Au6Si (R-3m)

This crystal was modelled from Cu6Si (R-3m) by replacing Cu by Au.

Method
r2SCAN: meta-GGA DFT (our DFT code), gave the structure
PBEsol: plane-wave DFT (VASP), relaxed for itself
SevenNet-l3i5: machine-learned potential, relaxed for itself
HSEsol: hybrid DFT (our DFT code), relaxed for itself

Computing times, on virtual CPUs of a shared AMD EPYC server
Method | k-points | One run
r2SCAN (our DFT code) | 11×11×11 | 96 s on 1 CPU
r2SCAN (VASP) | 11×11×11 | not given
PBEsol (VASP) | 11×11×11 | not given
MN15-L (VASP) | 11×11×11 | not given
r2SCAN+rVV10 (our DFT code) | 11×11×11 | 64 s on 1 CPU
HSE06 (our DFT code) | 9×9×9 | 69 s on 16 CPUs
HSEsol (our DFT code) | 9×9×9 | 84 s on 12 CPUs
SevenNet-l3i5 | n/a | under 1 s on 1 CPU
One run is the wall time to compute the 7-atom cell from scratch, at fixed geometry with those k-points, plus any analysis of its bands, orbitals and charges, which differs between methods.

A machine-learned potential finds that this structure, once disturbed, distorts and gains at least 65 meV per atom. HSEsol tends to make a metal's bands too wide and its moments too large, so a GGA is often nearer to measurement. HSEsol is HSE06's screened hybrid on PBEsol in place of PBE. The density of states is a broadened average over interpolated bands, and can be 20% or more from the value at the Fermi level itself.

Structure
The crystal is trigonal (R-3m). Its primitive cell in POSCAR format:
Au6Si
1.0
-4.6446 0 0
2.3223 -4.0223 0
2.3223 1.3408 6.5024
Si Au
1 6
Direct
0 0 0
0.2732 0.1366 0.4098
0.7268 0.8634 0.5902
0.5766 0.2883 0.8648
0.4234 0.7117 0.1352
0.8604 0.4302 0.2905
0.1396 0.5698 0.7095

Stability
At 0 K, SevenNet-l3i5 finds it unstable against strain. In r2SCAN it is unstable against its elements.

Properties
Property | Method and value
Formation energy (eV/atom) | r2SCAN gives 0.144, PBEsol gives 0.076, SevenNet-l3i5 gives 0.089
Volume per atom (Å³) | r2SCAN gives 17.35, PBEsol gives 16.82, SevenNet-l3i5 gives 17.99, HSEsol gives 16.76
Density of states at E_F (states/eV per atom) | r2SCAN gives 0.27, PBEsol gives 0.29, HSEsol gives 0.22

It has no band gap in r2SCAN. It has none in HSE06 or HSEsol either.